Relaxed structures: InGa4AlSb6

One point defect at a time was put into InGa4AlSb6: Ga vacancy (site 2 of 4); Sb-on-Ga antisite (site 2 of 4); Al-on-Sb antisite (site 5 of 6). The perfect cell has 24 atoms. Its lattice was held, and the atoms relaxed.

InGa4AlSb6 (Pm), relaxed in r2SCAN:
{"group": "Pm", "cell": {"a": 7.607, "b": 4.393, "c": 10.756, "beta": 90.04}, "sites": [["Al", "1b", 0.4972, 0.5, 0.9938], ["Ga", "1a", 0.0031, 0, 0.0002], ["Ga", "1a", 0.3304, 0, 0.6654], ["Ga", "1b", 0.166, 0.5, 0.3329], ["Ga", "1b", 0.8371, 0.5, 0.6728], ["In", "1a", 0.6668, 0, 0.3353], ["Sb", "1a", 0.0118, 0, 0.2472], ["Sb", "1a", 0.3306, 0, 0.9123], ["Sb", "1a", 0.6677, 0, 0.5963], ["Sb", "1b", 0.1663, 0.5, 0.5816], ["Sb", "1b", 0.4867, 0.5, 0.2414], ["Sb", "1b", 0.8364, 0.5, 0.9206]]}

InGa4AlSb6 (Pm), relaxed in PBEsol:
{"group": "Pm", "cell": {"a": 7.579, "b": 4.377, "c": 10.714, "beta": 90.07}, "sites": [["Al", "1b", 0.4977, 0.5, 0.9935], ["Ga", "1a", 0.0031, 0, 0.0003], ["Ga", "1a", 0.3303, 0, 0.6651], ["Ga", "1b", 0.1658, 0.5, 0.3333], ["Ga", "1b", 0.8372, 0.5, 0.6725], ["In", "1a", 0.6669, 0, 0.3356], ["Sb", "1a", 0.0116, 0, 0.2473], ["Sb", "1a", 0.3304, 0, 0.9121], ["Sb", "1a", 0.6676, 0, 0.5965], ["Sb", "1b", 0.1662, 0.5, 0.5816], ["Sb", "1b", 0.4866, 0.5, 0.2416], ["Sb", "1b", 0.8368, 0.5, 0.9205]]}

A neutral Ga vacancy (site 2 of 4) in InGa4AlSb6 (Pm), 24-atom cell, relaxed in r2SCAN:
23
Lattice="-7.6068 -4.3926 -0.0026 7.6068 -4.3926 0.0026 0.0037 4.3926 10.756" pbc="T T T"
Sb -0.077 -4.385 2.632
Sb -3.714 -2.196 2.608
Sb 3.853 -2.196 2.621
Sb -0.077 -0.007 2.632
Ga -1.263 -2.196 3.597
Ga 6.327 -2.196 3.592
In 2.517 -4.412 3.727
In 2.517 0.019 3.727
Sb -1.262 -2.196 6.28
Sb 6.42 -2.196 6.267
Sb 2.433 -4.544 6.54
Sb 2.433 0.152 6.54
Ga -2.543 0.03 7.124
Ga 5.064 -0.03 7.127
Ga 1.287 -2.196 7.202
Sb 1.306 2.196 9.659
Sb -2.483 -0.001 9.804
Sb 5.124 0.001 9.807
Sb 1.255 -2.196 9.886
Al -3.792 -2.196 10.67
Al 3.836 -2.196 10.684
Ga 0.041 0.056 10.696
Ga 0.041 4.336 10.696

A neutral Ga vacancy (site 2 of 4) in InGa4AlSb6 (Pm), 24-atom cell, relaxed in PBEsol:
23
Lattice="-7.5789 -4.3766 -0.0045 7.5789 -4.3766 0.0045 0.0063 4.3766 10.7135" pbc="T T T"
Sb -0.073 -4.37 2.61
Sb -3.7 -2.188 2.6
Sb 3.837 -2.188 2.633
Sb -0.073 -0.006 2.61
Ga -1.249 -2.188 3.598
Ga 6.314 -2.188 3.603
In 2.502 -4.401 3.746
In 2.502 0.024 3.746
Sb -1.259 -2.188 6.269
Sb 6.486 -2.188 6.28
Sb 2.387 -4.595 6.556
Sb 2.387 0.218 6.556
Ga -2.543 0.048 7.078
Ga 5.036 -0.048 7.083
Ga 1.3 -2.188 7.153
Sb 1.304 2.188 9.494
Sb 1.247 -2.188 9.836
Sb -2.47 -0.01 9.758
Sb 5.109 0.01 9.762
Al -3.807 -2.188 10.632
Al 3.824 -2.188 10.636
Ga 0.057 0.078 10.637
Ga 0.057 4.299 10.637

A neutral Sb-on-Ga antisite (site 2 of 4) in InGa4AlSb6 (Pm), 24-atom cell, relaxed in r2SCAN:
24
Lattice="-7.6068 -4.3926 -0.0026 7.6068 -4.3926 0.0026 0.0037 4.3926 10.756" pbc="T T T"
Ga -7.569 -4.371 0.047
Ga 0.038 -4.414 0.049
Sb 3.85 -2.196 2.491
Sb -3.665 -2.196 2.615
Sb -0.061 -4.407 2.699
Sb -0.061 0.014 2.699
Ga -1.335 -6.589 3.484
In -5.031 -4.395 3.623
In 2.576 -4.39 3.625
Ga -1.226 -2.196 3.583
Sb 5.575 -2.196 6.02
Sb -1.141 -2.196 6.256
Sb 2.63 -4.377 6.436
Sb 2.63 -0.016 6.436
Sb 0.879 2.196 7.139
Ga -2.433 -4.297 7.217
Ga -2.433 -0.095 7.217
Ga 1.345 -2.196 7.257
Sb -2.44 0.01 9.848
Sb 1.31 -2.196 9.922
Sb 5.166 -0.01 9.85
Sb 1.291 2.196 9.99
Al -3.725 -2.196 10.616
Al -3.729 2.196 10.707

A neutral Sb-on-Ga antisite (site 2 of 4) in InGa4AlSb6 (Pm), 24-atom cell, relaxed in PBEsol:
24
Lattice="-7.5789 -4.3766 -0.0045 7.5789 -4.3766 0.0045 0.0063 4.3766 10.7135" pbc="T T T"
Ga 0.039 -4.403 0.055
Ga -7.539 -4.35 0.051
Sb 3.812 -2.188 2.465
Sb -3.656 -2.188 2.609
Sb -0.048 -4.393 2.698
Sb -0.048 0.016 2.698
Ga 6.235 -2.188 3.459
In 2.576 -4.372 3.635
Ga -1.219 -2.188 3.559
In 2.576 -0.005 3.635
Sb 5.479 -2.188 5.991
Sb -1.089 -2.188 6.222
Sb 2.649 -4.382 6.433
Sb 2.649 0.006 6.433
Sb 0.824 2.188 7.046
Ga -2.377 -4.262 7.212
Ga 1.385 -2.188 7.226
Ga -2.377 -0.114 7.212
Sb -2.431 0.004 9.829
Sb 5.148 -0.004 9.834
Sb 1.304 -2.188 9.883
Sb 1.241 2.188 9.891
Al -3.751 -2.188 10.54
Al -3.722 2.188 10.665

A neutral Al-on-Sb antisite (site 5 of 6) in InGa4AlSb6 (Pm), 24-atom cell, relaxed in r2SCAN:
24
Lattice="-7.6068 -4.3926 -0.0026 7.6068 -4.3926 0.0026 0.0037 4.3926 10.756" pbc="T T T"
Ga -0.019 -4.398 0
Ga 7.588 -4.387 0.002
Sb -3.673 -2.196 2.59
Sb 3.899 -2.196 2.616
Sb -0.108 -4.37 2.652
Sb -0.108 -0.023 2.652
Ga -1.247 -6.589 3.583
In 2.521 -4.411 3.613
In 2.521 0.018 3.613
Ga -1.265 -2.196 3.717
Al -1.255 -2.196 6.21
Sb 6.332 -2.196 6.264
Sb 2.543 -4.376 6.424
Sb 2.543 -0.016 6.424
Ga -2.453 -4.296 7.143
Ga -2.453 -0.097 7.143
Ga 1.128 -2.196 7.215
Ga 1.247 2.196 7.211
Sb -2.513 0.001 9.797
Sb 5.094 -0.001 9.8
Sb 1.256 -2.196 9.876
Sb 1.247 2.196 9.887
Al -3.782 -2.196 10.704
Al 3.827 -2.196 10.694

A neutral Al-on-Sb antisite (site 5 of 6) in InGa4AlSb6 (Pm), 24-atom cell, relaxed in PBEsol:
24
Lattice="-7.5789 -4.3766 -0.0045 7.5789 -4.3766 0.0045 0.0063 4.3766 10.7135" pbc="T T T"
Sb -0.108 -4.353 2.643
Sb -3.656 -2.188 2.581
Sb 3.883 -2.188 2.612
Sb -0.108 -0.024 2.643
Ga -1.24 -6.565 3.575
In 2.51 -4.397 3.605
In 2.51 0.02 3.605
Ga -1.257 -2.188 3.706
Al -1.249 -2.188 6.193
Sb 6.307 -2.188 6.245
Sb 2.539 -4.357 6.404
Sb 2.539 -0.02 6.404
Ga -2.438 -4.276 7.108
Ga -2.438 -0.1 7.108
Ga 1.122 -2.188 7.178
Ga 1.245 2.188 7.178
Sb 1.25 -2.188 9.83
Sb -2.5 0.002 9.754
Sb 5.079 -0.002 9.759
Sb 1.242 2.188 9.846
Al -3.766 -2.188 10.661
Al 3.81 -2.188 10.651
Ga -0.012 -0.006 10.712
Ga 7.567 0.006 10.717
